Cu2MoRu (Fm-3m)

This crystal was built from Ta2MoRu (Fm-3m) by replacing Ta by Cu.

How was it computed?
PBEsol: plane-wave DFT (VASP), gave the structure
PET-OMat-S: machine-learned potential, relaxed for itself
LDA: plane-wave DFT (Quantum ESPRESSO), relaxed for itself

Computing times, on virtual CPUs of a shared server
Method | k-points | One run
PBEsol (VASP) | 11×11×11 | not given
LDA (Quantum ESPRESSO) | 11×11×11 | 2.5 min on 1 CPU
SCAN (GPAW) | 11×11×11 | not given
PET-OMat-S | n/a | under 1 s on 1 CPU
One run is the wall time to compute the 4-atom cell from scratch, at fixed geometry with those k-points, plus any analysis of its bands, orbitals and charges, which differs between methods.

A machine-learned potential finds that this structure, once disturbed, distorts and gains at least 179 meV per atom. The density of states is a broadened average over interpolated bands, and can be 20% or more from the value at the Fermi level itself. The Fermi velocity is from interpolated bands, which at times puts it 10 to 20% too low.

Where are the atoms?
The crystal is cubic (Fm-3m). Its primitive cell in extended XYZ format, in Å:
4
Lattice="0 2.9507 2.9507 2.9507 0 2.9507 2.9507 2.9507 0" pbc="T T T"
Mo 2.951 2.951 2.951
Ru 0 0 0
Cu 1.475 1.475 1.475
Cu 4.426 4.426 4.426

What does the calculation predict?
Formation energy (eV/atom): PBEsol gives 0.411, PET-OMat-S gives 0.399, LDA gives 0.395
Volume per atom (Å³): PBEsol gives 12.85, PET-OMat-S gives 13.25, LDA gives 12.49
Density of states at E_F (states/eV per atom): PBEsol gives 1.10, LDA gives 1.05
Highest phonon at Γ (cm⁻¹): PBEsol gives 255, PET-OMat-S gives 240
Mean Fermi velocity (10⁵ m/s): PBEsol gives 3.6, LDA gives 3.8

It has no band gap in PBEsol, and the states at the Fermi level are mainly Ru d and Mo d.

What is known of its stability?
At 0 K, PBEsol finds it unstable against strain. In PBEsol it is unstable against its elements.